Relaxed structures: TmAgTe2

In TmAgTe2, every Te atom was replaced by S or Se. Each began in the structure of TmAgTe2, and the atoms and the lattice relaxed within its symmetry.

TmAgTe2 (P-421m), spin-polarized, relaxed in PBEsol (VASP):
{"group": "P-42_1m", "cell": {"a": 6.97, "c": 4.621}, "sites": [["Ag", "2a", 0, 0, 0], ["Te", "4e", 0.2025, 0.7025, 0.2898], ["Tm", "2c", 0, 0.5, 0.7993]]}
